Relaxed structures: Ba2Zr2Ti3O12

In Ba2Zr2Ti3O12, every Ti atom was replaced by V, Ge or Hf. Each began in the structure of Ba2Zr2Ti3O12, and the atoms and the lattice relaxed within its symmetry.

Ba2Zr2Ge3O12 (R-3), held on the lattice of Ba2Zr2Ti3O12, relaxed in PBEsol (VASP):
{"group": "R-3", "cell": {"a": 5.394, "c": 28.43}, "sites": [["Ba", "6c", 0, 0, 0.1347], ["Ge", "3a", 0, 0, 0], ["Ge", "6c", 0, 0, 0.4104], ["O", "18f", 0.0045, 0.4572, 0.8902], ["O", "18f", 0.01, 0.3897, 0.7039], ["Zr", "6c", 0, 0, 0.2734]]}
